Relaxed structures: SnSiGe2

Films of SnSiGe2 with (11-20) faces were cut to different thicknesses. Hydrogen caps every broken bond. The in-plane lattice was held at the bulk's, and all atoms relaxed.

SnSiGe2 (P3m1), relaxed in PBEsol (GPAW):
{"group": "P3m1", "cell": {"a": 4.104, "c": 6.808}, "sites": [["Ge", "1c", "2/3", "1/3", 0.0787], ["Ge", "1c", "2/3", "1/3", 0.4414], ["Si", "1b", "1/3", "2/3", 0.549], ["Sn", "1b", "1/3", "2/3", 0.9308]]}

The (11-20) surface of SnSiGe2 (P3m1), 4.1 Å film, hydrogen-capped, relaxed in PBEsol (GPAW):
16
Lattice="6.8078 0 0 0 7.1077 0 0 0 17.8418" pbc="T T F"
H 6.778 2.097 6.431
H 3.61 1.756 6.737
H 6.697 5.071 6.656
H 3.268 5.314 6.705
Sn 0.457 1.211 7.829
Ge 6.269 5.918 7.898
Si 3.035 1.132 7.985
Ge 3.824 5.975 8.009
Ge 3.824 2.421 9.833
Ge 6.269 2.364 9.944
Si 3.035 4.686 9.856
Sn 0.457 4.765 10.013
H 3.268 1.761 11.137
H 3.61 5.31 11.104
H 6.697 1.518 11.186
H 6.778 5.651 11.411

The (11-20) surface of SnSiGe2 (P3m1), 6.2 Å film, hydrogen-capped, relaxed in PBEsol (GPAW):
20
Lattice="6.8078 0 0 0 7.1077 0 0 0 19.8937" pbc="T T F"
H 0.021 2.132 6.419
H 6.644 5.067 6.57
H 3.645 1.751 6.803
H 3.219 5.328 6.754
Sn 0.468 1.202 7.805
Ge 6.267 5.913 7.83
Si 3.048 1.139 8.048
Ge 3.822 5.963 8.052
Ge 6.29 2.328 9.947
Ge 3.821 2.395 9.947
Sn 0.449 4.748 9.947
Si 3.05 4.705 9.947
Si 3.048 1.139 11.846
Ge 3.822 5.963 11.842
Sn 0.468 1.202 12.089
Ge 6.267 5.913 12.063
H 3.645 1.751 13.091
H 3.219 5.328 13.14
H 6.644 5.067 13.324
H 0.021 2.132 13.474

The (11-20) surface of SnSiGe2 (P3m1), 8.2 Å film, hydrogen-capped, relaxed in PBEsol (GPAW):
24
Lattice="6.8078 0 0 0 7.1077 0 0 0 21.9456" pbc="T T F"
H 0.066 2.122 6.352
H 6.603 5.058 6.542
H 3.189 5.326 6.814
H 3.675 1.755 6.854
Sn 0.468 1.202 7.759
Ge 6.264 5.916 7.806
Si 3.041 1.144 8.083
Ge 3.825 5.969 8.094
Ge 6.286 2.339 9.893
Sn 0.455 4.75 9.919
Ge 3.813 2.389 9.994
Si 3.06 4.721 10.003
Si 3.06 1.167 11.943
Sn 0.455 1.196 12.027
Ge 3.813 5.943 11.952
Ge 6.286 5.892 12.053
Ge 3.825 2.415 13.851
Si 3.041 4.698 13.863
Ge 6.264 2.362 14.14
Sn 0.468 4.756 14.187
H 3.189 1.772 15.132
H 3.675 5.309 15.091
H 6.603 1.505 15.404
H 0.066 5.676 15.594
